Li2PbNb2O7 (I4/mmm)

Li2PbNb2O7 was built from Li2SrNb2O7 (I4/mmm) by replacing Sr by Pb.

The geometry is from PBEsol (VASP, 520 eV cutoff) under symmetry constraints. Single-point runs followed with the hybrid HSE06@PBE (GPAW). Values from the machine-learned potential SevenNet-l3i5 follow a separate relaxation.

Computing times, on virtual CPUs of a shared server
Method | k-points | One run
PBEsol (VASP) | 7×7×7 | not given
HSE06@PBE (GPAW) | 4×4×4 | 27 min on 4 CPUs
SevenNet-l3i5 | n/a | under 1 s on 1 CPU
One run is the wall time to compute the 12-atom cell from scratch, at fixed geometry with those k-points, plus any analysis of its bands, orbitals and charges, which differs between methods.

A machine-learned potential finds that this structure, once disturbed, distorts and gains at least 13 meV per atom. Spin-orbit coupling is left out of the properties listed below, though the crystal holds Pb.

The crystal is tetragonal (I4/mmm). Its primitive cell in extended XYZ format, in Å:
12
Lattice="-1.9799 -1.9799 8.9892 1.9799 1.9799 8.9892 -1.9799 1.9799 -8.9892" pbc="T T T"
Li -1.98 0 4.495
Li 0 1.98 4.495
O -1.98 0 1.949
O 0 1.98 1.949
O 0 0 12.958
O -1.98 0 7.041
O 0 0 5.02
O 0 0 8.989
O 0 1.98 7.041
Pb 0 0 0
Nb 0 0 6.883
Nb 0 0 11.096

Li has 4 O at 2.05 Å; Nb has 6 O at 1.86 to 2.11 Å.

Property | Method and value
Band gap (eV) | PBEsol gives 1.57, HSE06@PBE gives 3.28
Formation energy (eV/atom) | PBEsol gives −2.421, SevenNet-l3i5 gives −2.244
Volume per atom (Å³) | PBEsol gives 11.75, SevenNet-l3i5 gives 12.40
Harmonic-mean electron mass (m_e) | PBEsol gives 0.433
Harmonic-mean hole mass (m_e) | PBEsol gives 1.02

In PBEsol the gap is indirect; the valence edge is mainly O p; the conduction edge is mainly Nb d.

At 0 K, SevenNet-l3i5 finds it unstable, with imaginary vibration at the zone centre (down to 161i cm⁻¹).